Relaxed structures: Cd4Hg2Se5Te

One point defect at a time was put into Cd4Hg2Se5Te: Se vacancy (site 3 of 5); Cd vacancy (site 2 of 4); Hg vacancy (next to 3 Se and 1 Te). The perfect cell has 36 atoms. Its lattice was held, and the atoms relaxed.

Cd4Hg2Se5Te (Cm), relaxed in r2SCAN:
{"group": "Cm", "cell": {"a": 16.254, "b": 4.403, "c": 10.463, "beta": 105.55}, "sites": [["Cd", "2a", 0.1112, 0.5, 0.7197], ["Cd", "2a", 0.2208, 0, 0.4437], ["Cd", "2a", 0.2729, 0, 0.0445], ["Cd", "2a", 0.3899, 0.5, 0.7815], ["Hg", "2a", 0.0609, 0.5, 0.1056], ["Hg", "2a", 0.4425, 0.5, 0.4049], ["Se", "2a", 0.0993, 0, 0.5738], ["Se", "2a", 0.1565, 0, 0.1801], ["Se", "2a", 0.2625, 0.5, 0.8985], ["Se", "2a", 0.3146, 0.5, 0.5208], ["Se", "2a", 0.4861, 0, 0.8422], ["Te", "2a", 0.4312, 0, 0.2364]]}

A neutral Se vacancy (site 3 of 5) in Cd4Hg2Se5Te (Cm), 36-atom cell, relaxed in r2SCAN:
35
Lattice="-2.7855 0 10.0852 -8.1268 -6.605 0.0154 8.1268 -6.605 -0.0154" pbc="T T T"
Cd -3.896 -6.576 0.604
Cd 4.231 -4.432 0.589
Cd 4.456 -8.807 0.695
Hg 0.824 -11.127 1.404
Hg 0.824 -6.486 1.404
Se -6.205 -6.836 1.799
Se 1.922 -4.173 1.784
Se 2.087 -8.807 1.905
Te -1.377 -2.202 2.273
Te -1.785 -10.956 2.475
Te -1.785 -6.657 2.475
Hg 6.015 -6.734 3.903
Hg -2.112 -4.275 3.919
Hg -2.151 -8.807 4.239
Cd -5.782 -6.586 4.388
Cd 2.345 -4.422 4.373
Cd 2.295 -8.807 4.57
Se 3.687 -6.611 5.256
Se -4.44 -4.397 5.272
Se -4.556 -8.807 5.407
Se -8.128 -6.565 5.774
Se -0.001 -4.443 5.759
Se -0.019 -8.807 5.895
Cd 0.497 -2.202 6.969
Cd -0.201 -11.042 7.332
Cd -0.201 -6.571 7.332
Cd 3.968 -6.225 7.835
Cd -4.159 -4.784 7.85
Cd -3.869 -8.807 8.031
Se -2.506 -11.006 8.685
Se -2.506 -6.607 8.685
Se -6.29 -8.807 9.204
Se 1.747 -6.624 9.165
Se -6.379 -4.385 9.18
Hg -2.72 -2.202 9.154

A neutral Se vacancy (site 3 of 5) in Cd4Hg2Se5Te (Cm), 36-atom cell, relaxed in PBEsol:
35
Lattice="-2.7618 0 10.0035 -8.0593 -6.5425 0.0148 8.0593 -6.5425 -0.0148" pbc="T T T"
Cd -3.884 -6.518 0.605
Cd 4.176 -4.386 0.59
Cd 4.415 -8.723 0.72
Hg 0.811 -11.023 1.341
Hg 0.811 -6.423 1.341
Se -6.186 -6.799 1.775
Se 1.873 -4.105 1.76
Se 2.052 -8.723 1.889
Te -1.342 -2.181 2.26
Te -1.772 -10.853 2.438
Te -1.772 -6.594 2.438
Hg 5.999 -6.648 3.896
Hg -2.061 -4.256 3.911
Hg -2.115 -8.723 4.194
Cd -5.711 -6.51 4.335
Cd 2.349 -4.394 4.32
Cd 2.285 -8.723 4.529
Se 3.675 -6.555 5.213
Se -4.384 -4.349 5.228
Se -4.512 -8.723 5.349
Se -8.036 -6.494 5.712
Se 0.024 -4.411 5.697
Se -0.015 -8.723 5.843
Cd 0.574 -2.181 6.879
Cd -0.187 -10.937 7.277
Cd -0.187 -6.51 7.277
Cd 3.952 -6.231 7.791
Cd -4.107 -4.673 7.806
Cd -3.833 -8.723 7.953
Se -2.484 -10.912 8.605
Se -2.484 -6.534 8.605
Se -6.221 -8.723 9.136
Se 1.726 -6.565 9.109
Se -6.334 -4.339 9.124
Hg -2.955 -2.181 9.22

A neutral Cd vacancy (site 2 of 4) in Cd4Hg2Se5Te (Cm), 36-atom cell, relaxed in r2SCAN:
35
Lattice="-2.7855 0 10.0852 -8.1268 -6.605 0.0154 8.1268 -6.605 -0.0154" pbc="T T T"
Cd 4.258 -8.729 0.371
Cd 4.258 -4.481 0.371
Cd -3.864 -6.605 0.475
Hg 0.544 -6.605 0.856
Hg 0.704 -10.949 1.015
Hg 0.704 -2.261 1.015
Se 1.999 -8.755 1.809
Se -6.155 -6.605 1.822
Se 1.999 -4.455 1.809
Te -1.803 -10.981 2.374
Te -1.803 -6.605 2.435
Te -1.803 -2.229 2.374
Hg 6.088 -6.605 4.103
Hg -1.891 -8.835 4.263
Hg -1.891 -4.375 4.263
Cd 2.294 -8.812 4.492
Cd -5.708 -6.605 4.473
Cd 2.294 -4.398 4.492
Se -4.414 -8.823 5.233
Se 3.691 -6.605 5.229
Se -4.414 -4.387 5.233
Se -8.077 -6.605 5.79
Se 0.071 -8.677 5.925
Se 0.071 -4.533 5.925
Cd -0.195 -10.958 7.223
Cd -0.195 -2.252 7.223
Cd -3.956 -8.715 7.907
Cd 4.092 -6.605 7.914
Cd -3.956 -4.495 7.907
Se -2.442 -6.605 8.358
Se -2.59 -10.996 8.468
Se -2.59 -2.214 8.468
Se 1.672 -6.605 8.943
Se -6.374 -8.807 9.092
Se -6.374 -4.403 9.092

A neutral Cd vacancy (site 2 of 4) in Cd4Hg2Se5Te (Cm), 36-atom cell, relaxed in PBEsol:
35
Lattice="-2.7618 0 10.0035 -8.0593 -6.5425 0.0148 8.0593 -6.5425 -0.0148" pbc="T T T"
Cd 4.232 -8.636 0.367
Cd 4.232 -4.449 0.367
Cd -3.832 -6.542 0.469
Hg 0.562 -6.542 0.861
Hg 0.696 -10.848 1.008
Hg 0.696 -2.237 1.008
Se 1.987 -8.674 1.799
Se -6.104 -6.542 1.81
Se 1.987 -4.411 1.799
Te -1.789 -10.877 2.35
Te -1.789 -2.207 2.35
Te -1.785 -6.542 2.403
Hg 6.038 -6.542 4.067
Hg -1.875 -8.747 4.212
Hg -1.875 -4.338 4.212
Cd -5.657 -6.542 4.441
Cd 2.265 -8.73 4.467
Cd 2.265 -4.355 4.467
Se -4.371 -8.742 5.195
Se 3.66 -6.542 5.191
Se -4.371 -4.343 5.195
Se -8.01 -6.542 5.741
Se 0.06 -8.562 5.893
Se 0.06 -4.523 5.893
Cd -0.196 -10.846 7.159
Cd -0.196 -2.239 7.159
Cd -3.92 -8.624 7.849
Cd -3.92 -4.461 7.849
Cd 4.046 -6.542 7.857
Se -2.39 -6.542 8.287
Se -2.569 -10.893 8.402
Se -2.569 -2.192 8.402
Se 1.62 -6.542 8.834
Se -6.321 -8.727 9.014
Se -6.321 -4.358 9.014

A neutral Hg vacancy (next to 3 Se and 1 Te) in Cd4Hg2Se5Te (Cm), 36-atom cell, relaxed in r2SCAN:
35
Lattice="-2.7855 0 10.0852 -8.1268 -6.605 0.0154 8.1268 -6.605 -0.0154" pbc="T T T"
Cd 4.195 -8.801 0.468
Cd -3.699 -6.605 0.529
Cd 4.195 -4.409 0.468
Hg 0.804 -10.912 1.133
Hg 0.804 -2.298 1.133
Se 1.911 -8.646 1.783
Se -6.061 -6.605 1.816
Se 1.911 -4.564 1.783
Te -1.396 -6.605 2.202
Te -1.788 -11.012 2.376
Te -1.788 -2.198 2.376
Hg -2.076 -8.629 3.995
Hg -2.076 -4.581 3.995
Hg 6.041 -6.605 4.135
Cd 2.329 -8.816 4.387
Cd 2.329 -4.394 4.387
Cd -5.76 -6.605 4.483
Se -4.431 -8.815 5.227
Se -4.431 -4.395 5.227
Se 3.643 -6.605 5.255
Se -0.003 -8.804 5.76
Se -8.105 -6.605 5.811
Se -0.003 -4.406 5.76
Cd -0.228 -10.992 7.287
Cd -0.315 -6.605 7.284
Cd -0.228 -2.218 7.287
Cd -3.918 -8.745 7.89
Cd 4.148 -6.605 7.903
Cd -3.918 -4.465 7.89
Se -2.588 -11.007 8.539
Se -2.588 -2.203 8.539
Se -2.583 -6.605 8.612
Se 1.732 -6.605 9.05
Se -6.356 -8.814 9.084
Se -6.356 -4.396 9.084

A neutral Hg vacancy (next to 3 Se and 1 Te) in Cd4Hg2Se5Te (Cm), 36-atom cell, relaxed in PBEsol:
35
Lattice="-2.7618 0 10.0035 -8.0593 -6.5425 0.0148 8.0593 -6.5425 -0.0148" pbc="T T T"
Cd 4.144 -8.718 0.479
Cd -3.647 -6.542 0.543
Cd 4.144 -4.367 0.479
Hg 0.784 -10.816 1.12
Hg 0.784 -2.269 1.12
Se 1.862 -8.542 1.767
Se -6.007 -6.542 1.796
Se 1.862 -4.543 1.767
Te -1.33 -6.542 2.16
Te -1.781 -10.906 2.352
Te -1.781 -2.179 2.352
Hg -2.039 -8.544 3.951
Hg -2.039 -4.541 3.951
Hg 5.996 -6.542 4.097
Cd 2.316 -8.736 4.346
Cd 2.316 -4.349 4.346
Cd -5.708 -6.542 4.441
Se -4.38 -8.729 5.177
Se 3.615 -6.542 5.212
Se -4.38 -4.356 5.177
Se 0 -8.717 5.714
Se 0 -4.368 5.714
Se -8.036 -6.542 5.76
Cd -0.224 -10.89 7.231
Cd -0.325 -6.542 7.234
Cd -0.224 -2.195 7.231
Cd -3.888 -8.656 7.82
Cd 4.106 -6.542 7.839
Cd -3.888 -4.428 7.82
Se -2.568 -10.901 8.471
Se -2.568 -2.184 8.471
Se -2.563 -6.542 8.587
Se -6.302 -8.732 9.016
Se 1.71 -6.542 8.984
Se -6.302 -4.353 9.016
